Relaxed structures: Ga2Al3P3As2

Biaxial strain was applied to Ga2Al3P3As2 in the (0001) plane. Positive strain is tensile. Indices refer to the conventional cell of the ordered crystal (R3m). The atoms and the rest of the lattice relaxed, so that the only stress is the imposed one.

Ga2Al3P3As2 (R3m), -1.5% biaxial strain in the (0001) plane, relaxed in PBE (VASP):
{"group": "R3m", "cell": {"a": 3.899, "c": 48.837}, "sites": [["Al", "3a", 0, 0, 0.401], ["Al", "3a", 0, 0, 0.6002], ["Al", "3a", 0, 0, 0.7994], ["As", "3a", 0, 0, 0.2485], ["As", "3a", 0, 0, 0.6508], ["Ga", "3a", 0, 0, 0.0028], ["Ga", "3a", 0, 0, 0.1977], ["P", "3a", 0, 0, 0.0516], ["P", "3a", 0, 0, 0.4499], ["P", "3a", 0, 0, 0.8481]]}

Ga2Al3P3As2 (R3m), -0.75% biaxial strain in the (0001) plane, relaxed in PBE (VASP):
{"group": "R3m", "cell": {"a": 3.929, "c": 48.659}, "sites": [["Al", "3a", 0, 0, 0.4009], ["Al", "3a", 0, 0, 0.6], ["Al", "3a", 0, 0, 0.7992], ["As", "3a", 0, 0, 0.2487], ["As", "3a", 0, 0, 0.6509], ["Ga", "3a", 0, 0, 0.0027], ["Ga", "3a", 0, 0, 0.1976], ["P", "3a", 0, 0, 0.0517], ["P", "3a", 0, 0, 0.45], ["P", "3a", 0, 0, 0.8482]]}

Ga2Al3P3As2 (R3m), +0.75% biaxial strain in the (0001) plane, relaxed in PBE (VASP):
{"group": "R3m", "cell": {"a": 3.988, "c": 48.32}, "sites": [["Al", "3a", 0, 0, 0.201], ["Al", "3a", 0, 0, 0.4002], ["Al", "3a", 0, 0, 0.5993], ["As", "3a", 0, 0, 0.3489], ["As", "3a", 0, 0, 0.7511], ["Ga", "3a", 0, 0, 0.8026], ["Ga", "3a", 0, 0, 0.9975], ["P", "3a", 0, 0, 0.1517], ["P", "3a", 0, 0, 0.5498], ["P", "3a", 0, 0, 0.948]]}

Ga2Al3P3As2 (R3m), +1.5% biaxial strain in the (0001) plane, relaxed in PBE (VASP):
{"group": "R3m", "cell": {"a": 4.018, "c": 48.159}, "sites": [["Al", "3a", 0, 0, 0.2011], ["Al", "3a", 0, 0, 0.4003], ["Al", "3a", 0, 0, 0.5994], ["As", "3a", 0, 0, 0.3488], ["As", "3a", 0, 0, 0.7509], ["Ga", "3a", 0, 0, 0.8026], ["Ga", "3a", 0, 0, 0.9976], ["P", "3a", 0, 0, 0.1516], ["P", "3a", 0, 0, 0.5497], ["P", "3a", 0, 0, 0.9479]]}

Ga2Al3P3As2 (R3m), +1.5% biaxial strain in the (0001) plane, other dimensions held, relaxed in PBE (VASP):
{"group": "R3m", "cell": {"a": 4.018, "c": 48.485}, "sites": [["Al", "3a", 0, 0, 0.201], ["Al", "3a", 0, 0, 0.4002], ["Al", "3a", 0, 0, 0.5993], ["As", "3a", 0, 0, 0.3489], ["As", "3a", 0, 0, 0.751], ["Ga", "3a", 0, 0, 0.8026], ["Ga", "3a", 0, 0, 0.9976], ["P", "3a", 0, 0, 0.1517], ["P", "3a", 0, 0, 0.5498], ["P", "3a", 0, 0, 0.948]]}
